MgZn5S2Te4 (Cm)

MgZn5S2Te4 was built from Hg3STe2 (Imm2) by replacing Hg by Mg, then replacing Mg by Zn, then replacing 16.7% of the Zn by Mg in an ordered pattern.

How was it computed?
We optimised the atoms and lattice with plane-wave HSE06 in our DFT code, keeping the symmetry. We then ran G0W0@r2SCAN (VASP) on the result. For comparison we relaxed it with r2SCAN (our DFT code).

Computing times, on virtual CPUs of a shared AMD EPYC server
Method | k-points | One run
HSE06 (our DFT code) | 3×3×3 | 76 s on 2 CPUs
r2SCAN (our DFT code) | 4×4×4 | 87 s on 1 CPU
r2SCAN+rVV10 (our DFT code) | 4×4×4 | 60 s on 1 CPU
rMGGAC (VASP) | 4×4×4 | not given
HISS (our DFT code) | 2×2×2 | 66 s on 1 CPU
G0W0@r2SCAN (VASP) | 2×2×2 | not given
One run is the wall time to compute the 12-atom cell from scratch, at fixed geometry with those k-points, plus any analysis of its bands, orbitals and charges, which differs between methods. Semilocal runs correct the energies, forces and stresses of HSE06 (our DFT code) and HISS (our DFT code) for a coarse k-mesh, and a single run's time leaves them out.

The G0W0@r2SCAN gap is rough, as its basis and k-mesh aren't fully converged. Spin-orbit coupling is left out of the properties listed below, though the crystal holds Te. The formation energy's elemental references include the S8 molecule.

Where are the atoms?
data_MgZn5S2Te4
_symmetry_space_group_name_H-M 'Cm'
_symmetry_Int_Tables_number 8
_cell_length_a 7.277
_cell_length_b 12.604
_cell_length_c 7.277
_cell_angle_alpha 90
_cell_angle_beta 108.99
_cell_angle_gamma 90
loop_
_atom_site_label
_atom_site_fract_x
_atom_site_fract_y
_atom_site_fract_z
S1 0.1448 0 0.3738
S2 0.6267 0 0.8547
Te1 0.1385 0.3362 0.3612
Te2 0.1384 0.1683 0.8619
Mg1 0.9872 0 0.0128
Zn1 0.4959 0 0.5041
Zn2 0.0238 0.1541 0.4807
Zn3 0.0188 0.3479 0.9766

What is known of its stability?
At 0 K, HSE06 finds no imaginary vibration at the zone centre. Its HSE06 energy of mixing from Zn3STe2 and Mg3STe2 in the Imm2 structure is −9 meV/atom.

What does the calculation predict?
Band gap (eV): HSE06 gives 2.20, G0W0@r2SCAN gives 2.48, r2SCAN gives 1.82
Formation energy (eV/atom): HSE06 gives −0.790, r2SCAN gives −0.773
Volume per atom (Å³): HSE06 gives 26.30, r2SCAN gives 25.95
Harmonic-mean electron mass (m_e): r2SCAN gives 0.154

In HSE06 the gap is direct in this ordered cell.